Relaxed structures: MgVO3

In MgVO3, every V atom was replaced by Cr, Mn, Nb or Ta. Each began in the structure of MgVO3, and the atoms and the lattice relaxed within its symmetry.

MgVO3 (Pm-3m), unstable to distortion according to a learned potential, relaxed in PBEsol (VASP):
{"group": "Pm-3m", "cell": {"a": 3.714}, "sites": [["Mg", "1b", 0.5, 0.5, 0.5], ["O", "3d", 0, 0, 0.5], ["V", "1a", 0, 0, 0]]}

MgVO3 (Pm-3m), unstable to distortion according to a learned potential, relaxed in r2SCAN (VASP):
{"group": "Pm-3m", "cell": {"a": 3.728}, "sites": [["Mg", "1b", 0.5, 0.5, 0.5], ["O", "3d", 0, 0, 0.5], ["V", "1a", 0, 0, 0]]}

MgCrO3 (Pm-3m), spin-polarized, unstable to distortion according to a learned potential, relaxed in PBEsol (VASP):
{"group": "Pm-3m", "cell": {"a": 3.673}, "sites": [["Cr", "1a", 0, 0, 0], ["Mg", "1b", 0.5, 0.5, 0.5], ["O", "3d", 0, 0, 0.5]]}

MgCrO3 (Pm-3m), spin-polarized, unstable to distortion according to a learned potential, relaxed in r2SCAN (VASP):
{"group": "Pm-3m", "cell": {"a": 3.708}, "sites": [["Cr", "1a", 0, 0, 0], ["Mg", "1b", 0.5, 0.5, 0.5], ["O", "3d", 0, 0, 0.5]]}

MgMnO3 (Pm-3m), spin-polarized, unstable to distortion according to a learned potential, relaxed in PBE (ABINIT):
{"group": "Pm-3m", "cell": {"a": 3.703}, "sites": [["Mg", "1b", 0.5, 0.5, 0.5], ["Mn", "1a", 0, 0, 0], ["O", "3d", 0, 0, 0.5]]}

MgMnO3 (Pm-3m), spin-polarized, unstable to distortion according to a learned potential, relaxed in PBEsol (VASP):
{"group": "Pm-3m", "cell": {"a": 3.668}, "sites": [["Mg", "1b", 0.5, 0.5, 0.5], ["Mn", "1a", 0, 0, 0], ["O", "3d", 0, 0, 0.5]]}

MgMnO3 (Pm-3m), spin-polarized, unstable to distortion according to a learned potential, relaxed in r2SCAN (VASP):
{"group": "Pm-3m", "cell": {"a": 3.68}, "sites": [["Mg", "1b", 0.5, 0.5, 0.5], ["Mn", "1a", 0, 0, 0], ["O", "3d", 0, 0, 0.5]]}

MgNbO3 (Pm-3m), unstable to distortion according to a learned potential, relaxed in PBE (ABINIT):
{"group": "Pm-3m", "cell": {"a": 3.993}, "sites": [["Mg", "1b", 0.5, 0.5, 0.5], ["Nb", "1a", 0, 0, 0], ["O", "3d", 0, 0, 0.5]]}

MgNbO3 (Pm-3m), unstable to distortion according to a learned potential, relaxed in r2SCAN (VASP):
{"group": "Pm-3m", "cell": {"a": 4.005}, "sites": [["Mg", "1b", 0.5, 0.5, 0.5], ["Nb", "1a", 0, 0, 0], ["O", "3d", 0, 0, 0.5]]}

MgTaO3 (Pm-3m), unstable to distortion according to a learned potential, relaxed in PBE (ABINIT):
{"group": "Pm-3m", "cell": {"a": 3.992}, "sites": [["Mg", "1b", 0.5, 0.5, 0.5], ["O", "3d", 0, 0, 0.5], ["Ta", "1a", 0, 0, 0]]}

MgTaO3 (Pm-3m), unstable to distortion according to a learned potential, relaxed in r2SCAN (VASP):
{"group": "Pm-3m", "cell": {"a": 3.973}, "sites": [["Mg", "1b", 0.5, 0.5, 0.5], ["O", "3d", 0, 0, 0.5], ["Ta", "1a", 0, 0, 0]]}

MgCrO3 (Pm-3m), held on the lattice of MgVO3, spin-polarized, relaxed in PBE (ABINIT):
{"group": "Pm-3m", "cell": {"a": 3.746}, "sites": [["Cr", "1a", 0, 0, 0], ["Mg", "1b", 0.5, 0.5, 0.5], ["O", "3d", 0, 0, 0.5]]}

MgCrO3 (Pm-3m), held on the lattice of MgVO3, spin-polarized, relaxed in PBEsol (VASP):
{"group": "Pm-3m", "cell": {"a": 3.714}, "sites": [["Cr", "1a", 0, 0, 0], ["Mg", "1b", 0.5, 0.5, 0.5], ["O", "3d", 0, 0, 0.5]]}

MgCrO3 (Pm-3m), held on the lattice of MgVO3, spin-polarized, relaxed in r2SCAN (VASP):
{"group": "Pm-3m", "cell": {"a": 3.728}, "sites": [["Cr", "1a", 0, 0, 0], ["Mg", "1b", 0.5, 0.5, 0.5], ["O", "3d", 0, 0, 0.5]]}
